Relaxed structures: TiSe2

In TiSe2, every Ti atom was replaced by Cr, Zr or Hf. Each began in the structure of TiSe2, and the atoms and the lattice relaxed within its symmetry.

TiSe2 (R-3m), relaxed in r2SCAN+rVV10 (our DFT code):
{"group": "R-3m", "cell": {"a": 3.538, "c": 18.846}, "sites": [["Se", "6c", 0, 0, 0.2524], ["Ti", "3a", 0, 0, 0]]}

TiSe2 (R-3m), relaxed in optB88-vdW (VASP):
{"group": "R-3m", "cell": {"a": 3.544, "c": 18.922}, "sites": [["Se", "6c", 0, 0, 0.2515], ["Ti", "3a", 0, 0, 0]]}

CrSe2 (R-3m), spin-polarized, unstable to distortion according to a learned potential, relaxed in r2SCAN+rVV10 (our DFT code):
{"group": "R-3m", "cell": {"a": 3.486, "c": 17.815}, "sites": [["Cr", "3a", 0, 0, 0], ["Se", "6c", 0, 0, 0.2515]]}

CrSe2 (R-3m), spin-polarized, unstable to distortion according to a learned potential, relaxed in rVV10 (our DFT code):
{"group": "R-3m", "cell": {"a": 3.522, "c": 17.973}, "sites": [["Cr", "3a", 0, 0, 0], ["Se", "6c", 0, 0, 0.2512]]}

ZrSe2 (R-3m), relaxed in r2SCAN+rVV10 (our DFT code):
{"group": "R-3m", "cell": {"a": 3.791, "c": 19.053}, "sites": [["Se", "6c", 0, 0, 0.2511], ["Zr", "3a", 0, 0, 0]]}

HfSe2 (R-3m), relaxed in r2SCAN+rVV10 (our DFT code):
{"group": "R-3m", "cell": {"a": 3.754, "c": 19.072}, "sites": [["Hf", "3a", 0, 0, 0], ["Se", "6c", 0, 0, 0.2516]]}

HfSe2 (R-3m), relaxed in optB88-vdW (VASP):
{"group": "R-3m", "cell": {"a": 3.764, "c": 19.137}, "sites": [["Hf", "3a", 0, 0, 0], ["Se", "6c", 0, 0, 0.2509]]}

HfSe2 (R-3m), held on the lattice of TiSe2, relaxed in r2SCAN+rVV10 (our DFT code):
{"group": "R-3m", "cell": {"a": 3.538, "c": 18.847}, "sites": [["Hf", "3a", 0, 0, 0], ["Se", "6c", 0, 0, 0.2463]]}

HfSe2 (R-3m), held on the lattice of TiSe2, relaxed in rVV10 (our DFT code):
{"group": "R-3m", "cell": {"a": 3.574, "c": 18.838}, "sites": [["Hf", "3a", 0, 0, 0], ["Se", "6c", 0, 0, 0.2446]]}
